Relaxed structures: Zr4Ge3Sn

The amount of Sb in strained Zr4Ge3Sn was varied, by putting it in place of one Ge atom (next to 3 Sn and 3 Zr) in cells of 32 and 16 atoms. In each cell the atoms and the lattice normal to the strained plane relaxed.

Zr4Ge3Sn (P3m1), under +2.4% of biaxial strain in the (0001) plane (on the ordered crystal's own axes), relaxed in PBEsol (GPAW):
{"group": "P3m1", "cell": {"a": 3.654, "c": 15.153}, "sites": [["Ge", "1a", 0, 0, 0.3104], ["Ge", "1a", 0, 0, 0.8368], ["Ge", "1c", "2/3", "1/3", 0.9228], ["Sn", "1b", "1/3", "2/3", 0.4183], ["Zr", "1a", 0, 0, 0.0418], ["Zr", "1a", 0, 0, 0.5592], ["Zr", "1b", "1/3", "2/3", 0.1969], ["Zr", "1c", "2/3", "1/3", 0.7138]]}

Sb substituting for Ge (next to 3 Sn and 3 Zr) in Zr4Ge3Sn (P3m1), under +2.4% of biaxial strain in the (0001) plane (on the ordered crystal's own axes), 8.33% Sb, relaxed in PBEsol (GPAW):
{"group": "P3m1", "cell": {"a": 7.309, "c": 15.261}, "sites": [["Ge", "1a", 0, 0, 0.839], ["Ge", "1b", "1/3", "2/3", 0.9225], ["Ge", "3d", 0.0016, 0.5008, 0.8355], ["Ge", "3d", 0.0042, 0.5021, 0.3093], ["Ge", "3d", 0.3354, 0.1677, 0.9217], ["Sb", "1a", 0, 0, 0.3112], ["Sn", "1c", "2/3", "1/3", 0.415], ["Sn", "3d", 0.1769, 0.3537, 0.4251], ["Zr", "1a", 0, 0, 0.0406], ["Zr", "1a", 0, 0, 0.5579], ["Zr", "1b", "1/3", "2/3", 0.7133], ["Zr", "1c", "2/3", "1/3", 0.1968], ["Zr", "3d", 0.1736, 0.3473, 0.1923], ["Zr", "3d", 0.3254, 0.1627, 0.7148], ["Zr", "3d", 0.5013, 0.0027, 0.0399], ["Zr", "3d", 0.5068, 0.0136, 0.5626]]}

Sb substituting for Ge (next to 3 Sn and 3 Zr) in Zr4Ge3Sn (P3m1), under +2.4% of biaxial strain in the (0001) plane (on the ordered crystal's own axes), 16.7% Sb, relaxed in PBEsol (GPAW):
16
Lattice="1.8272 -3.1647 0 1.8272 3.1647 0 0 0 30.8968" pbc="T T T"
Zr 0 0 0.445
Zr 1.827 1.055 2.744
Sb 0 0 4.725
Sn 1.827 1.055 6.756
Zr 0 0 8.896
Zr 1.827 -1.055 11.204
Ge 0 0 13.069
Ge 1.827 -1.055 14.376
Zr 0 0 16.177
Zr 1.827 1.055 18.526
Ge 0 0 20.244
Sn 1.827 1.055 21.881
Zr 0 0 24.016
Zr 1.827 -1.055 26.362
Ge 0 0 28.223
Ge 1.827 -1.055 29.532
